Relaxed structures: Cr3Ru

In Cr3Ru, a fraction x of the Ru atoms was replaced by Co. Every composition used one cell of 16 atoms with 4 of these sites, and the atoms and the lattice relaxed.

Cr12CoRu3 (Fm-3), relaxed in PBEsol (GPAW):
{"group": "Fm-3", "cell": {"a": 9.085}, "sites": [["Co", "4a", 0, 0, 0], ["Cr", "48h", 0, 0.1224, 0.2452], ["Ru", "4b", 0, 0, 0.5], ["Ru", "8c", 0.25, 0.25, 0.25]]}

Cr6CoRu (Pm-3), relaxed in r2SCAN (VASP):
{"group": "Pm-3", "cell": {"a": 4.519}, "sites": [["Co", "1a", 0, 0, 0], ["Cr", "6f", 0, 0.5, 0.2321], ["Ru", "1b", 0.5, 0.5, 0.5]]}

Cr6CoRu (Pm-3), relaxed in PBEsol (GPAW):
{"group": "Pm-3", "cell": {"a": 4.512}, "sites": [["Co", "1a", 0, 0, 0], ["Cr", "6f", 0, 0.5, 0.2405], ["Ru", "1b", 0.5, 0.5, 0.5]]}

Cr12Co3Ru (Fm-3), spin-polarized, relaxed in PBEsol (GPAW):
{"group": "Fm-3", "cell": {"a": 8.955}, "sites": [["Co", "4b", 0, 0, 0.5], ["Co", "8c", 0.25, 0.25, 0.25], ["Cr", "48h", 0, 0.246, 0.3724], ["Ru", "4a", 0, 0, 0]]}
